Computed properties of TaIr2In (I4/mmm)

This crystal was derived from HfIr2In (I4/mmm) by replacing Hf by Ta.

Method
We optimised the atoms and lattice with plane-wave r2SCAN in our DFT code, keeping the symmetry. For comparison we relaxed it with the hybrid HSE06 (our DFT code).

Computing times, on virtual CPUs of a shared AMD EPYC server
Method | k-points | One run
r2SCAN (our DFT code) | 13×13×13 | 48 s on 1 CPU
OFR2 (VASP) | 13×13×13 | not given
r2SCAN+SOC (our DFT code) | 13×13×13 | 1.7 min on 4 CPUs
HSE06 (our DFT code) | 11×11×11 | 28 s on 8 CPUs
HISS (our DFT code) | 11×11×11 | 30 s on 8 CPUs
One run is the wall time to compute the 4-atom cell from scratch, at fixed geometry with those k-points, plus any analysis of its bands, orbitals and charges, which differs between methods.

The plasma energy is the unscreened one, from the bands' slopes on the Fermi surface, which was sampled on a fine grid of its own, and not on the k-mesh. It is not the plasmon's energy, which is shifted by transitions between bands. Among metals that have been measured, Drude fits to optical data mostly come within 10% of such values for simple and noble metals. They are up to about 40% lower for transition metals and their compounds, and lower still for strongly correlated ones. The mean over directions is a root mean square, and can be far from the value in any one direction: here the values in the basal plane and along c differ by a factor of up to 2.2. Spin-orbit coupling can matter with Ir and Ta: in tests on metals with 5d elements, it lowered the plasma energy by 5% typically and 17% at most. The resistivity is only the part that phonons cause in a perfect, ordered crystal, by the Boltzmann equation with harmonic phonons and no thermal expansion. In tests, half of 74 compounds measured 1.1 to 2 times r2SCAN's value, or 1.2 to 2.1 times PBEsol's, in part from their defects. A quarter measured more, carbides often several times as much, and a few about a third less than was computed. Spin-orbit coupling is left out, and can matter with Ir or Ta: in tests with Ta, W, Re, Ir and Pt, leaving it out put the resistivity 4 to 36% low. The mean over directions is the inverse of the mean conductivity, and is near a polycrystal's value. HSE06 tends to make a metal's bands too wide and its moments too large, so a GGA is often nearer to measurement.

Structure
The crystal is tetragonal (I4/mmm). Its primitive cell in fractional coordinates:
a, b, c = 4.776, 4.776, 4.776 Å; α, β, γ = 128.56°, 128.56°, 75.72°
In 0.5 0.5 0
Ta 0 0 0
Ir 0.75 0.25 0.5
Ir 0.25 0.75 0.5

Properties
Method | Formation energy (eV/atom) | Volume per atom (Å³) | Resistivity from phonons at 300 K (mean over directions), in μΩ cm | Drude plasma energy (mean over directions), in eV
r2SCAN | −0.461 | 16.20 | 22.5 | 2.98
HSE06 | −0.571 | 16.08 | n/a | n/a

It has no band gap in r2SCAN, and the states at the Fermi level are mainly Ta d and Ir d. It has none in HSE06 or HISS either. With a finer grid through the Fermi surface, r2SCAN gives a Drude plasma energy (mean over directions) of 2.88 eV. Local-orbital BLYP in the program SIESTA disagrees on the formation energy, giving −0.317 eV/atom.

Stability
At 0 K, r2SCAN finds no imaginary vibration in a supercell of 256 atoms.